Relaxed structures: Ar

In pure Ar, every Ar atom was replaced by He, Ne, Kr or Xe. Each began in the structure of Ar, and the atoms and the lattice relaxed within its symmetry.

Ar (Pm-3n), relaxed in HSE06+D3 (VASP):
{"group": "Pm-3n", "cell": {"a": 7.202}, "sites": [["Ar", "2a", 0, 0, 0], ["Ar", "6c", 0, 0.5, 0.25]]}

Ar (Pm-3n), relaxed in rVV10 (Quantum ESPRESSO):
{"group": "Pm-3n", "cell": {"a": 6.628}, "sites": [["Ar", "2a", 0, 0, 0], ["Ar", "6c", 0, 0.5, 0.25]]}

Ar (Pm-3n), relaxed in r2SCAN+D3(BJ) (our DFT code):
{"group": "Pm-3n", "cell": {"a": 6.819}, "sites": [["Ar", "2a", 0, 0, 0], ["Ar", "6c", 0, 0.5, 0.25]]}

Ar (Pm-3n), relaxed in LDA (VASP):
{"group": "Pm-3n", "cell": {"a": 6.341}, "sites": [["Ar", "2a", 0, 0, 0], ["Ar", "6c", 0, 0.5, 0.25]]}

Ar (Pm-3n), relaxed in vdW-DF2 (VASP):
{"group": "Pm-3n", "cell": {"a": 6.716}, "sites": [["Ar", "2a", 0, 0, 0], ["Ar", "6c", 0, 0.5, 0.25]]}

Ar (Pm-3n), relaxed in r2SCAN+D3(BJ)-ATM+SOC (our DFT code):
{"group": "Pm-3n", "cell": {"a": 6.831}, "sites": [["Ar", "2a", 0, 0, 0], ["Ar", "6c", 0, 0.5, 0.25]]}

He (Pm-3n), relaxed in rVV10 (Quantum ESPRESSO) (doubtful: two programs disagree under rVV10):
{"group": "Pm-3n", "cell": {"a": 4.998}, "sites": [["He", "2a", 0, 0, 0], ["He", "6c", 0, 0.5, 0.25]]}

He (Pm-3n), relaxed in LDA (VASP):
{"group": "Pm-3n", "cell": {"a": 4.405}, "sites": [["He", "2a", 0, 0, 0], ["He", "6c", 0, 0.5, 0.25]]}

Ne (Pm-3n), unstable to distortion according to a learned potential, relaxed in HSE06+D3 (VASP) (doubtful: two programs disagree under rVV10):
{"group": "Pm-3n", "cell": {"a": 5.356}, "sites": [["Ne", "2a", 0, 0, 0], ["Ne", "6c", 0, 0.5, 0.25]]}

Ne (Pm-3n), unstable to distortion according to a learned potential, relaxed in rVV10 (Quantum ESPRESSO) (doubtful: two programs disagree under rVV10):
{"group": "Pm-3n", "cell": {"a": 5.333}, "sites": [["Ne", "2a", 0, 0, 0], ["Ne", "6c", 0, 0.5, 0.25]]}

Ne (Pm-3n), unstable to distortion according to a learned potential, relaxed in r2SCAN+D3(BJ) (our DFT code) (doubtful: two programs disagree under rVV10):
{"group": "Pm-3n", "cell": {"a": 5.275}, "sites": [["Ne", "2a", 0, 0, 0], ["Ne", "6c", 0, 0.5, 0.25]]}

Ne (Pm-3n), unstable to distortion according to a learned potential, relaxed in LDA (VASP):
{"group": "Pm-3n", "cell": {"a": 4.93}, "sites": [["Ne", "2a", 0, 0, 0], ["Ne", "6c", 0, 0.5, 0.25]]}

Ne (Pm-3n), unstable to distortion according to a learned potential, relaxed in r2SCAN+D3(BJ)-ATM+SOC (our DFT code):
{"group": "Pm-3n", "cell": {"a": 5.282}, "sites": [["Ne", "2a", 0, 0, 0], ["Ne", "6c", 0, 0.5, 0.25]]}

Kr (Pm-3n), relaxed in HSE06+D3 (VASP):
{"group": "Pm-3n", "cell": {"a": 7.735}, "sites": [["Kr", "2a", 0, 0, 0], ["Kr", "6c", 0, 0.5, 0.25]]}

Kr (Pm-3n), relaxed in rVV10 (Quantum ESPRESSO):
{"group": "Pm-3n", "cell": {"a": 7.09}, "sites": [["Kr", "2a", 0, 0, 0], ["Kr", "6c", 0, 0.5, 0.25]]}

Kr (Pm-3n), relaxed in r2SCAN+D3(BJ) (our DFT code):
{"group": "Pm-3n", "cell": {"a": 7.337}, "sites": [["Kr", "2a", 0, 0, 0], ["Kr", "6c", 0, 0.5, 0.25]]}

Kr (Pm-3n), relaxed in LDA (VASP):
{"group": "Pm-3n", "cell": {"a": 6.849}, "sites": [["Kr", "2a", 0, 0, 0], ["Kr", "6c", 0, 0.5, 0.25]]}

Kr (Pm-3n), relaxed in vdW-DF2 (VASP):
{"group": "Pm-3n", "cell": {"a": 7.309}, "sites": [["Kr", "2a", 0, 0, 0], ["Kr", "6c", 0, 0.5, 0.25]]}

Kr (Pm-3n), relaxed in r2SCAN+D3(BJ)-ATM+SOC (our DFT code):
{"group": "Pm-3n", "cell": {"a": 7.354}, "sites": [["Kr", "2a", 0, 0, 0], ["Kr", "6c", 0, 0.5, 0.25]]}

Xe (Pm-3n), relaxed in HSE06+D3 (VASP):
{"group": "Pm-3n", "cell": {"a": 8.447}, "sites": [["Xe", "2a", 0, 0, 0], ["Xe", "6c", 0, 0.5, 0.25]]}

Xe (Pm-3n), relaxed in rVV10 (Quantum ESPRESSO):
{"group": "Pm-3n", "cell": {"a": 7.726}, "sites": [["Xe", "2a", 0, 0, 0], ["Xe", "6c", 0, 0.5, 0.25]]}

Xe (Pm-3n), relaxed in r2SCAN+D3(BJ) (our DFT code):
{"group": "Pm-3n", "cell": {"a": 8.058}, "sites": [["Xe", "2a", 0, 0, 0], ["Xe", "6c", 0, 0.5, 0.25]]}

Xe (Pm-3n), relaxed in LDA (VASP):
{"group": "Pm-3n", "cell": {"a": 7.529}, "sites": [["Xe", "2a", 0, 0, 0], ["Xe", "6c", 0, 0.5, 0.25]]}

Xe (Pm-3n), relaxed in vdW-DF2 (VASP):
{"group": "Pm-3n", "cell": {"a": 8.079}, "sites": [["Xe", "2a", 0, 0, 0], ["Xe", "6c", 0, 0.5, 0.25]]}

Xe (Pm-3n), relaxed in r2SCAN+D3(BJ)-ATM+SOC (our DFT code):
{"group": "Pm-3n", "cell": {"a": 8.073}, "sites": [["Xe", "2a", 0, 0, 0], ["Xe", "6c", 0, 0.5, 0.25]]}
